Relaxed structures: MnFeGe4

The outermost plane of Ge on both faces of a (100) film of MnFeGe4 was replaced by Si, Sn or Pb. The film has 18 atoms in its cell. They relaxed, at the in-plane lattice that an earlier step gave it.

A (100) film of MnFeGe4, about 9 Å thick, spin-polarized, relaxed in PBE:
18
Lattice="5.9324 0 0 0 4.9641 0 0 0 20.7833" pbc="T T F"
Ge 1.153 1.551 6.5
Ge 4.78 3.413 6.5
Mn 2.966 0 7.395
Fe 2.966 2.482 7.721
Ge 5.016 1.195 8.234
Ge 0.916 3.769 8.234
Ge 1.974 1.198 9.488
Ge 3.958 3.766 9.488
Fe 0 0 10.392
Mn 0 2.482 10.392
Ge 3.958 1.198 11.296
Ge 1.974 3.766 11.296
Ge 0.916 1.195 12.549
Ge 5.016 3.769 12.549
Fe 2.966 2.482 13.062
Mn 2.966 0 13.389
Ge 4.78 1.551 14.283
Ge 1.153 3.413 14.283

A (100) film of MnFeGe4, about 9 Å thick, with Si for the outermost Ge, spin-polarized, relaxed in PBE:
18
Lattice="5.9324 0 0 0 4.9641 0 0 0 20.7828" pbc="T T F"
Si 1.24 1.297 6.765
Si 4.692 3.667 6.765
Mn 2.966 0 7.607
Fe 2.966 2.482 7.659
Ge 5.024 1.237 8.088
Ge 0.909 3.727 8.088
Ge 1.986 1.235 9.527
Ge 3.947 3.729 9.527
Fe 0 0 10.391
Mn 0 2.482 10.391
Ge 3.947 1.235 11.255
Ge 1.986 3.729 11.255
Ge 0.909 1.237 12.695
Ge 5.024 3.727 12.695
Fe 2.966 2.482 13.124
Mn 2.966 0 13.176
Si 4.692 1.297 14.018
Si 1.24 3.667 14.018

A (100) film of MnFeGe4, about 9 Å thick, with Sn for the outermost Ge, spin-polarized, relaxed in PBE:
18
Lattice="5.9324 0 0 0 4.9641 0 0 0 20.7828" pbc="T T F"
Sn 1.019 1.326 6.053
Sn 4.913 3.638 6.053
Mn 2.966 0 7.497
Fe 2.966 2.482 7.555
Ge 5.01 1.285 8.294
Ge 0.923 3.68 8.294
Ge 1.987 1.254 9.465
Ge 3.946 3.71 9.465
Fe 0 0 10.391
Mn 0 2.482 10.391
Ge 3.946 1.254 11.318
Ge 1.987 3.71 11.318
Ge 0.923 1.285 12.489
Ge 5.01 3.68 12.489
Fe 2.966 2.482 13.228
Mn 2.966 0 13.286
Sn 4.913 1.326 14.729
Sn 1.019 3.638 14.729

A (100) film of MnFeGe4, about 9 Å thick, with Pb for the outermost Ge, spin-polarized, relaxed in PBE:
18
Lattice="5.9324 0 0 0 4.9641 0 0 0 20.7828" pbc="T T F"
Pb 1.157 1.346 5.871
Pb 4.776 3.618 5.871
Mn 2.966 0 7.524
Fe 2.966 2.482 7.654
Ge 5.03 1.278 8.278
Ge 0.903 3.686 8.278
Ge 1.953 1.22 9.46
Ge 3.98 3.744 9.46
Fe 0 0 10.391
Mn 0 2.482 10.391
Ge 3.98 1.22 11.322
Ge 1.953 3.744 11.322
Ge 0.903 1.278 12.505
Ge 5.03 3.686 12.505
Fe 2.966 2.482 13.129
Mn 2.966 0 13.258
Pb 4.776 1.346 14.911
Pb 1.157 3.618 14.911
